BaSrZnGe (Amm2)

BaSrZnGe was built from BaSrSnGe (Amm2) by replacing Sn by Zn.

Method
r2SCAN: meta-GGA DFT (our DFT code), gave the structure
HSE06: hybrid DFT (our DFT code), relaxed for itself

Computing times, on virtual CPUs of a shared AMD EPYC server
Method | k-points | One run
r2SCAN (our DFT code) | 8×8×8 | 79 s on 1 CPU
MS-B86bl (VASP) | 8×8×8 | not given
r2SCAN+D3(BJ)-ATM+SOC (our DFT code) | 8×8×8 | 2.4 min on 1 CPU
HSE06 (our DFT code) | 7×7×7 | 57 s on 4 CPUs
HSE12s (our DFT code) | 7×7×7 | 60 s on 4 CPUs
One run is the wall time to compute the 4-atom cell from scratch, at fixed geometry with those k-points, plus any analysis of its bands, orbitals and charges, which differs between methods.

The plasma energy is the unscreened one, from the bands' slopes on the Fermi surface, which was sampled on a fine grid of its own, and not on the k-mesh. It is not the plasmon's energy, which is shifted by transitions between bands. Among metals that have been measured, Drude fits to optical data mostly come within 10% of such values for simple and noble metals. They are up to about 40% lower for transition metals and their compounds, and lower still for strongly correlated ones. The mean over directions is a root mean square. The product ρλ of resistivity and mean free path follows from the Fermi surface alone, which was sampled on a fine grid of its own, and not on the k-mesh. It assumes one mean free path λ for all electrons, and gives neither ρ nor λ by itself. The smaller it is, the less resistivity a thin film's or wire's surfaces add. As a guide to real films it is rough: among metals that have been measured, fits to resistivity against thickness match it for some, and are larger for most, at times tenfold. The mean over directions is a harmonic one. HSE06 tends to make a metal's bands too wide and its moments too large, so a GGA is often nearer to measurement.

Structure
The crystal is orthorhombic (Amm2). Its primitive cell in extended XYZ format, in Å:
4
Lattice="4.4759 0 0 0 2.3921 6.0734 0 -2.3921 6.0734" pbc="T T T"
Ge 2.238 0 5.073
Sr 2.238 0 8.813
Zn 0 0 3.714
Ba 0 0 0.033

Properties
Property | r2SCAN | HSE06
Formation energy (eV/atom) | −0.464 | −0.411
Volume per atom (Å³) | 32.51 | 33.20
Drude plasma energy (mean over directions), in eV | 1.51 | n/a
Resistivity times mean free path, ρλ (mean over directions), in 10⁻¹⁶ Ω m² | 55.5 | n/a

It has no band gap in r2SCAN. It has none in HSE06 or HSE12s either. LDA in the program VASP disagrees on the volume per atom, giving 29.72 Å³.

Stability
At 0 K, r2SCAN finds no imaginary vibration in a supercell of 48 atoms.